Relaxed structures: MgV2O4

In MgV2O4, one Mg atom in 4 was replaced by Hf or Re. All runs used one cell of 28 atoms, in which the atoms and the lattice relaxed.

Hf substituting for Mg in MgV2O4 (Fd-3m), 1 in 4, spin-polarized, not the ground state, relaxed in r2SCAN (VASP):
28
Lattice="4.2906 -4.2906 0 4.2018 4.2018 -0.0297 -0.0301 -0.0301 8.4863" pbc="T T T"
Mg 4.231 -0.061 0.03
O 7.435 0.867 0.929
O 5.159 3.143 0.929
O 5.373 -1.262 1.112
V 0.974 0.973 1.067
O 3.031 1.081 1.112
V 3.14 3.138 1.142
Mg 2.145 -2.147 2.103
V 5.306 -1.104 3.089
V 3.188 1.014 3.089
O 1.116 1.114 3.083
O 3.297 -0.996 3.2
O 5.241 0.949 3.245
O 3.027 3.025 3.175
Mg 0.001 0 4.203
O 5.254 -1.012 5.208
O 3.28 0.962 5.208
V 3.16 -1.132 5.256
V 5.39 1.098 5.269
O 3.221 -3.137 5.411
O 1.155 -1.071 5.411
Hf 2.047 2.045 6.3
O 3.097 -1.195 7.33
V 7.336 0.964 7.415
O 5.348 1.056 7.357
V 5.256 3.043 7.415
O 0.922 0.921 7.453
O 3.135 3.134 7.471

Hf substituting for Mg in MgV2O4 (Fd-3m), 1 in 4, spin-polarized, not the ground state, relaxed in PBEsol (VASP):
28
Lattice="4.1928 -4.1928 0 4.1897 4.1897 -0.0099 -0.0099 -0.0099 8.5008" pbc="T T T"
Mg 4.172 -0.022 0.027
O 7.338 0.914 0.958
O 5.108 3.144 0.958
O 5.272 -1.19 1.127
V 0.979 0.978 1.062
O 3.004 1.078 1.127
V 3.108 3.106 1.159
Mg 6.272 2.077 2.107
V 5.212 -1.021 3.114
V 3.173 1.018 3.114
O 1.128 1.127 3.058
O 3.037 3.035 3.145
O 3.216 -0.978 3.228
O 5.191 0.997 3.323
Mg 0.012 0.011 4.2
O 5.216 -0.933 5.209
O 3.262 1.022 5.209
V 3.149 -1.045 5.256
V 5.334 1.14 5.317
O 3.15 -3.045 5.416
O 1.149 -1.044 5.416
Hf 2.083 2.082 6.359
O 3.084 -1.11 7.292
O 5.281 1.087 7.354
V 7.27 1.064 7.449
V 5.258 3.076 7.449
O 0.948 0.946 7.492
O 3.173 3.172 7.554

Re substituting for Mg in MgV2O4 (Fd-3m), 1 in 4, spin-polarized, not the ground state, relaxed in r2SCAN (VASP):
28
Lattice="4.189 -4.189 0.0054 4.1866 4.1866 0 0.0058 -0.0058 8.6042" pbc="T T T"
Mg 4.153 0.024 0.054
O 7.342 1.022 0.974
O 5.148 3.215 1.002
V 5.172 -3.157 1.143
V 7.334 -0.995 1.143
O 5.3 -1.123 1.169
O 3.027 1.149 1.187
Mg 6.254 2.11 2.184
V 5.24 -1.063 3.179
V 3.16 1.017 3.224
O 1.148 1.084 3.157
O 3.093 3.029 3.157
O 3.21 -0.989 3.352
O 5.166 0.967 3.352
Mg 4.198 4.166 4.307
O 5.201 -1.024 5.25
O 3.225 0.952 5.331
V 3.125 -1.096 5.382
V 5.273 1.051 5.382
O 7.261 1.102 5.475
O 5.289 3.074 5.512
Re 2.1 2.077 6.488
O 3.054 -1.05 7.424
O 5.227 1.123 7.424
V 7.24 1.124 7.546
O 5.118 -3.187 7.641
O 7.364 -0.941 7.641
V 5.238 3.125 7.563

Re substituting for Mg in MgV2O4 (Fd-3m), 1 in 4, spin-polarized, not the ground state, relaxed in PBEsol (VASP):
28
Lattice="4.1917 -4.1917 -0.0149 4.1944 4.1944 0 -0.0149 0.0149 8.3976" pbc="T T T"
Mg 4.175 0.01 0.031
O 7.383 0.996 0.963
O 5.146 3.233 0.975
V 5.203 -3.144 1.085
O 5.312 -1.127 1.126
V 7.329 -1.019 1.085
O 3.038 1.147 1.129
Mg 6.268 2.111 2.113
V 5.233 -1.048 3.126
V 3.144 1.041 3.123
O 1.123 1.126 3.094
O 3.058 3.061 3.094
O 3.22 -0.973 3.236
O 5.158 0.965 3.236
Mg 8.366 0.013 4.192
V 3.107 -1.067 5.239
O 5.155 -0.97 5.181
O 3.214 0.971 5.152
V 5.252 1.078 5.239
O 7.244 1.135 5.334
O 5.293 3.086 5.34
Re 2.112 2.072 6.345
O 3.035 -1.066 7.263
O 5.251 1.149 7.263
O 5.076 -3.193 7.43
O 7.378 -0.892 7.43
V 7.247 1.132 7.361
V 5.23 3.149 7.362
